Trigonal HfPtS3Te from first principles

HfPtS3Te was modelled from ZrPtS3Te (P3m1; itself made from PtS2 by substitution) by replacing Zr by Hf.

Structure relaxed by r2SCAN+D3(BJ) in our DFT code. Relaxed separately: the hybrid HSE06+D3(BJ) (our DFT code) and rVV10 (our DFT code).

Computing times, on virtual CPUs of a shared AMD EPYC server
Method | k-points | One run
r2SCAN+D3(BJ) (our DFT code) | 11×11×3 | 66 s on 1 CPU
r2SCAN+D3(BJ) (VASP) | 11×11×3 | not given
rVV10 (our DFT code) | 11×11×3 | 45 s on 1 CPU
v2-sregTM (VASP) | 11×11×3 | not given
r2SCAN (GPAW) | 11×11×3 | not given
HSE06+D3(BJ) (our DFT code) | 10×10×3 | 65 s on 4 CPUs
One run is the wall time to compute the 6-atom cell from scratch, at fixed geometry with those k-points, plus any analysis of its bands, orbitals and charges, which differs between methods.

Spin-orbit coupling is left out of the properties listed below, though the crystal holds Pt and Te. The formation energy's elemental references include the S8 molecule. HSE06+D3(BJ) (our DFT code): In tests on layered crystals, this functional made a layer's own lattice about 1% too small, and put the layers about 3% too close.

Band gap (eV): r2SCAN+D3(BJ) gives 0.43, HSE06+D3(BJ) gives 0.49, rVV10 gives 0.18
Formation energy (eV/atom): r2SCAN+D3(BJ) gives −1.122, HSE06+D3(BJ) gives −1.127, rVV10 gives −0.990
Volume per atom (Å³): r2SCAN+D3(BJ) gives 22.84, HSE06+D3(BJ) gives 21.36, rVV10 gives 23.44
Bulk modulus (GPa): HSE06+D3(BJ) gives 50, rVV10 gives 39

In r2SCAN+D3(BJ) the gap is indirect; the valence edge is mainly S p and Te p; the conduction edge is mainly Hf d.

At 0 K, r2SCAN+D3(BJ) finds no imaginary vibration at the zone centre.

data_HfPtS3Te
_symmetry_space_group_name_H-M 'P3m1'
_symmetry_Int_Tables_number 156
_cell_length_a 3.697
_cell_length_b 3.697
_cell_length_c 11.577
_cell_angle_alpha 90
_cell_angle_beta 90
_cell_angle_gamma 120
loop_
_atom_site_label
_atom_site_fract_x
_atom_site_fract_y
_atom_site_fract_z
S1 0.6667 0.3333 0.1125
S2 0 0 0.8694
S3 0.6667 0.3333 0.6229
Hf1 0.3333 0.6667 0.9894
Te1 0 0 0.3888
Pt1 0.3333 0.6667 0.517